Relaxed structures: VNbW2O10

One point defect at a time was put into VNbW2O10: O vacancy (next to 1 V and 1 W); O vacancy (next to 1 Nb and 1 W); W interstitial. The perfect cell has 28 atoms. Its lattice was held, and the atoms relaxed.

A neutral O vacancy (next to 1 V and 1 W) in VNbW2O10 (P4mm), 28-atom cell, spin-polarized, relaxed in r2SCAN:
27
Lattice="0 -6.8464 -4.197 -6.8464 0 -4.197 0 6.8464 -4.197" pbc="T T T"
O -6.63 -1.979 -9.535
O -4.871 0.137 -9.545
O -1.998 0.111 -9.532
V -3.41 3.423 -7.871
O -3.397 -1.447 -7.452
O -5.354 3.423 -7.426
O -5.576 -3.423 -7.324
O -0.016 0.096 -7.345
O -3.43 1.483 -7.346
V -3.607 -3.423 -7.236
W -3.429 -0.02 -6.391
W -0.173 3.423 -6.248
W -5.629 3.423 -5.678
O -3.411 -3.423 -5.396
O -4.871 -0.137 -5.348
O -1.998 -0.111 -5.335
O -6.63 1.979 -5.338
O -0.211 2 -5.183
O -0.211 4.846 -5.183
O -3.928 3.423 -5.11
Nb -0.021 -0.011 -4.914
O -3.397 1.447 -3.255
O -1.562 -3.423 -3.145
O -3.43 -1.483 -3.149
O -0.016 -0.096 -3.148
W -3.429 0.02 -2.194
Nb -0.021 0.011 -0.717

A neutral O vacancy (next to 1 V and 1 W) in VNbW2O10 (P4mm), 28-atom cell, spin-polarized, relaxed in PBEsol (doubtful):
27
Lattice="0 -6.8986 -3.9852 -6.8986 0 -3.9852 0 6.8986 -3.9852" pbc="T T T"
O -6.61 -1.982 -9.288
O -4.96 0.198 -9.025
O -5.355 3.449 -7.528
V -3.301 3.449 -7.36
O -3.488 -1.491 -7.153
O -0.034 0.278 -6.951
V -3.666 -3.449 -6.858
O -3.439 1.507 -6.907
O -1.471 3.449 -6.775
O -5.557 -3.449 -6.63
W -3.491 -0.07 -6.065
W -5.673 3.449 -5.754
W -0.124 3.449 -5.613
O -6.61 1.982 -5.303
O -2.019 -6.657 -5.054
O -3.144 -3.449 -5.149
O -2.019 -0.242 -5.054
O -4.96 -0.198 -5.04
O -4.08 3.449 -4.931
Nb -0.055 -0.065 -4.753
O -0.355 1.914 -4.681
O -0.355 4.985 -4.681
O -3.488 1.491 -3.168
O -0.034 -0.278 -2.966
O -3.439 -1.507 -2.922
W -3.491 0.07 -2.08
Nb -0.055 0.065 -0.768

A neutral O vacancy (next to 1 Nb and 1 W) in VNbW2O10 (P4mm), 28-atom cell, spin-polarized, relaxed in r2SCAN:
27
Lattice="0 -6.8464 -4.197 -6.8464 0 -4.197 0 6.8464 -4.197" pbc="T T T"
O -6.295 0 -11.633
W -3.509 0 -9.845
O -6.789 -1.979 -9.544
O -6.789 1.979 -9.544
O -6.766 -4.865 -9.431
O -6.766 4.865 -9.431
O -1.784 0 -8.994
V -3.463 -3.64 -7.6
O -3.41 -1.765 -7.564
O -3.41 1.765 -7.564
V -3.463 3.64 -7.6
O -5.434 -3.412 -7.37
O -5.434 3.412 -7.37
W -3.452 0 -7.089
O -3.625 -5.305 -6.542
O -3.625 5.305 -6.542
O -1.861 0 -6.001
O -4.915 0 -5.925
Nb -0.157 0 -5.141
O -3.443 -2.832 -4.951
Nb -6.66 0 -4.97
O -3.443 2.832 -4.951
O -0.349 0 -3.389
O -1.487 -3.262 -3.073
O -1.487 3.262 -3.073
W -0.001 -3.383 -2.14
W -0.001 3.383 -2.14

A neutral O vacancy (next to 1 Nb and 1 W) in VNbW2O10 (P4mm), 28-atom cell, spin-polarized, relaxed in PBEsol:
27
Lattice="0 -6.8986 -3.9852 -6.8986 0 -3.9852 0 6.8986 -3.9852" pbc="T T T"
O -6.43 0 -10.933
W -3.483 0 -9.437
O -6.887 -1.982 -9.002
O -6.887 1.982 -9.002
O -6.828 -4.911 -8.923
O -6.828 4.911 -8.923
O -1.817 0 -8.586
V -3.489 -3.604 -7.215
O -3.446 -1.757 -7.213
O -3.446 1.757 -7.213
V -3.489 3.604 -7.215
O -5.446 -3.453 -6.99
O -5.446 3.453 -6.99
W -3.467 0 -6.682
O -3.62 -5.362 -6.354
O -3.62 5.362 -6.354
O -1.9 0 -5.606
O -4.898 0 -5.517
Nb -0.155 0 -4.857
O -3.479 -3.002 -4.81
Nb -6.714 0 -4.759
O -3.479 3.002 -4.81
O -0.242 0 -3.051
O -1.524 -3.317 -2.941
O -1.524 3.317 -2.941
W -0.012 -3.421 -2.021
W -0.012 3.421 -2.021

A neutral W interstitial in VNbW2O10 (P4mm), 28-atom cell, spin-polarized, relaxed in r2SCAN:
29
Lattice="0 -6.8464 -4.197 -6.8464 0 -4.197 0 6.8464 -4.197" pbc="T T T"
W -3.733 0.093 -10.473
Nb -6.614 -0.232 -9.646
O -6.78 1.889 -9.571
O -6.692 4.83 -9.39
O -4.781 0.301 -9.004
V -3.447 -3.399 -7.688
V -3.375 3.375 -7.667
O -0.043 0.043 -7.573
W -5.491 5.491 -7.612
O -6.775 -0.072 -7.406
O -5.383 -3.415 -7.345
O -3.431 -1.463 -7.345
O -3.532 -5.288 -7.242
O -1.558 -3.314 -7.242
O -3.365 1.486 -7.187
O -1.486 3.365 -7.187
O -5.257 3.483 -7.242
O -3.483 5.257 -7.242
W -6.812 -3.462 -6.307
W -0.093 -3.113 -6.276
W -3.384 -0.034 -6.307
O -6.671 1.994 -5.526
O -1.889 -0.066 -5.374
O -4.83 -0.154 -5.193
O -3.391 -3.455 -5.087
O -3.404 3.404 -5.083
O -0.301 -2.066 -4.807
Nb -0.136 0.136 -1.438
O -1.994 -0.176 -1.329

A neutral W interstitial in VNbW2O10 (P4mm), 28-atom cell, spin-polarized, relaxed in PBEsol (doubtful):
29
Lattice="0 -6.8986 -3.9852 -6.8986 0 -3.9852 0 6.8986 -3.9852" pbc="T T T"
W -3.734 0.097 -9.909
Nb -6.67 -0.229 -9.11
O -6.833 1.884 -9.098
O -6.756 4.845 -8.904
O -4.829 0.389 -8.51
V -3.47 -3.429 -7.269
W -5.479 5.479 -7.269
O -0.02 0.02 -7.175
V -3.431 3.431 -7.249
O -6.824 -0.075 -7.063
O -5.406 -3.438 -7.036
O -3.46 -1.493 -7.036
O -3.557 -5.34 -6.905
O -1.558 -3.341 -6.905
O -3.364 1.544 -6.858
O -1.544 3.364 -6.858
O -5.288 3.498 -6.837
O -3.498 5.288 -6.837
W -6.878 -3.508 -6.036
W -3.39 -0.02 -6.036
W -0.097 -3.164 -5.924
O -6.768 2.005 -5.202
O -2.005 6.768 -5.202
O -1.884 -0.065 -5.113
O -3.449 -3.45 -4.898
O -4.845 -0.143 -4.919
O -3.407 3.407 -4.889
O -0.389 -2.069 -4.525
Nb -0.122 0.122 -1.267
